Relaxed structures: AlWRu

One point defect at a time was put into AlWRu: W-on-Ru antisite; Al vacancy. The perfect cell has 27 atoms. Its lattice was held, and the atoms relaxed.

AlWRu (P3m1), relaxed in r2SCAN (VASP):
{"group": "P3m1", "cell": {"a": 2.808, "c": 6.492}, "sites": [["Al", "1b", "1/3", "2/3", 0.3234], ["Ru", "1a", 0, 0, 0.9997], ["W", "1c", "2/3", "1/3", 0.6768]]}

A neutral W-on-Ru antisite in AlWRu (P3m1), 27-atom cell, relaxed in r2SCAN (VASP):
{"group": "R3m", "cell": {"a": 8.425, "c": 19.477}, "sites": [["Al", "9b", 0.2209, 0.4418, 0.4395], ["Al", "9b", 0.2213, 0.4426, 0.7763], ["Al", "9b", 0.2219, 0.4438, 0.1086], ["Ru", "3a", 0, 0, 0.3347], ["Ru", "3a", 0, 0, 0.6669], ["Ru", "18c", 0.0005, 0.3344, 0.6669], ["W", "3a", 0, 0, 0.9971], ["W", "9b", 0.1109, 0.2217, 0.8887], ["W", "9b", 0.1111, 0.5555, 0.894], ["W", "9b", 0.1111, 0.2222, 0.5596]]}

A neutral Al vacancy in AlWRu (P3m1), 27-atom cell, relaxed in r2SCAN (VASP):
{"group": "R3m", "cell": {"a": 8.425, "c": 19.477}, "sites": [["Al", "3a", 0, 0, 0.3291], ["Al", "3a", 0, 0, 0.9964], ["Al", "18c", 0.002, 0.3343, 0.3304], ["Ru", "9b", 0.1025, 0.5512, 0.889], ["Ru", "9b", 0.1069, 0.5535, 0.5562], ["Ru", "9b", 0.1077, 0.5538, 0.2202], ["W", "9b", 0.221, 0.4419, 0.7806], ["W", "9b", 0.2219, 0.4438, 0.4496], ["W", "9b", 0.2222, 0.4443, 0.1139]]}
